Mo2NiCuAl6 (Amm2)

Mo2NiCuAl6 was derived from Ru2NiCuAl6 (Amm2; itself made from Ru2Al3 by substitution) by replacing Ru by Mo.

r2SCAN: meta-GGA DFT (VASP), gave the structure
PET-OMat-S: machine-learned potential, relaxed for itself

Computing times, on virtual CPUs of a shared Intel Xeon server
Method | k-points | One run
r2SCAN (VASP) | 8×8×8 | not given
r2SCAN (GPAW) | 8×8×8 | 8.6 min on 8 CPUs
PET-OMat-S | n/a | under 1 s on 1 CPU
One run is the wall time to compute the 10-atom cell from scratch, at fixed geometry with those k-points, plus any analysis of its bands, orbitals and charges, which differs between methods.

In a related crystal, the density of states at E_F still moved on a denser k-mesh. The properties listed below are for a state with no moment on Ni. The density of states is a broadened average over interpolated bands, and can be 20% or more from the value at the Fermi level itself.

Property | r2SCAN | PET-OMat-S
Formation energy (eV/atom) | −0.199 | −0.172
Volume per atom (Å³) | 14.02 | 14.33
Bulk modulus (GPa) | n/a | 130
Density of states at E_F (states/eV per atom) | 0.41 | n/a

It has no band gap in r2SCAN, and the states at the Fermi level are mainly Mo d.

At 0 K, PET-OMat-S finds no imaginary vibration in a supercell of 20 atoms.

Orthorhombic, Amm2 (No. 38), with a = 4.369 Å, b = 4.380 Å, c = 14.654 Å
Al 2a (0, 0, 0.9959), 2a (0, 0, 0.1937), 2a (0, 0, 0.8031), 2b (1/2, 0, 0.4974), 2b (1/2, 0, 0.7004), 2b (1/2, 0, 0.3107)
Ni 2a (0, 0, 0.3988)
Cu 2b (1/2, 0, 0.1007)
Mo 2a (0, 0, 0.6011), 2b (1/2, 0, 0.8983)